Relaxed structures: Sc5In2N7

In Sc5In2N7, every In atom was replaced by Al or Ga. Each began in the structure of Sc5In2N7, and the atoms and the lattice relaxed within its symmetry.

Sc5In2N7 (R-3m), relaxed in WC (SIESTA):
{"group": "R-3m", "cell": {"a": 3.221, "c": 54.595}, "sites": [["In", "6c", 0, 0, 0.0716], ["N", "3a", 0, 0, 0], ["N", "6c", 0, 0, 0.1432], ["N", "6c", 0, 0, 0.2872], ["N", "6c", 0, 0, 0.4304], ["Sc", "3b", 0, 0, 0.5], ["Sc", "6c", 0, 0, 0.2138], ["Sc", "6c", 0, 0, 0.3569]]}

Sc5Al2N7 (R-3m), relaxed in WC (SIESTA):
{"group": "R-3m", "cell": {"a": 3.096, "c": 52.724}, "sites": [["Al", "6c", 0, 0, 0.071], ["N", "3a", 0, 0, 0], ["N", "6c", 0, 0, 0.1419], ["N", "6c", 0, 0, 0.2839], ["N", "6c", 0, 0, 0.4258], ["Sc", "3b", 0, 0, 0.5], ["Sc", "6c", 0, 0, 0.2162], ["Sc", "6c", 0, 0, 0.3581]]}

Sc5Ga2N7 (R-3m), relaxed in PBE (VASP):
{"group": "R-3m", "cell": {"a": 3.166, "c": 53.35}, "sites": [["Ga", "6c", 0, 0, 0.0711], ["N", "3a", 0, 0, 0], ["N", "6c", 0, 0, 0.1421], ["N", "6c", 0, 0, 0.2847], ["N", "6c", 0, 0, 0.4268], ["Sc", "3b", 0, 0, 0.5], ["Sc", "6c", 0, 0, 0.2158], ["Sc", "6c", 0, 0, 0.358]]}

Sc5Ga2N7 (R-3m), relaxed in WC (SIESTA):
{"group": "R-3m", "cell": {"a": 3.14, "c": 52.884}, "sites": [["Ga", "6c", 0, 0, 0.0711], ["N", "3a", 0, 0, 0], ["N", "6c", 0, 0, 0.1421], ["N", "6c", 0, 0, 0.2848], ["N", "6c", 0, 0, 0.427], ["Sc", "3b", 0, 0, 0.5], ["Sc", "6c", 0, 0, 0.2158], ["Sc", "6c", 0, 0, 0.3579]]}

Sc5Ga2N7 (R-3m), held on the lattice of Sc5In2N7, relaxed in PBE (VASP):
{"group": "R-3m", "cell": {"a": 3.246, "c": 55.057}, "sites": [["Ga", "6c", 0, 0, 0.0711], ["N", "3a", 0, 0, 0], ["N", "6c", 0, 0, 0.1422], ["N", "6c", 0, 0, 0.2849], ["N", "6c", 0, 0, 0.4271], ["Sc", "3b", 0, 0, 0.5], ["Sc", "6c", 0, 0, 0.2157], ["Sc", "6c", 0, 0, 0.3579]]}

Sc5Ga2N7 (R-3m), held on the lattice of Sc5In2N7, relaxed in WC (SIESTA):
{"group": "R-3m", "cell": {"a": 3.221, "c": 54.597}, "sites": [["Ga", "6c", 0, 0, 0.0711], ["N", "3a", 0, 0, 0], ["N", "6c", 0, 0, 0.1422], ["N", "6c", 0, 0, 0.285], ["N", "6c", 0, 0, 0.4272], ["Sc", "3b", 0, 0, 0.5], ["Sc", "6c", 0, 0, 0.2157], ["Sc", "6c", 0, 0, 0.3579]]}
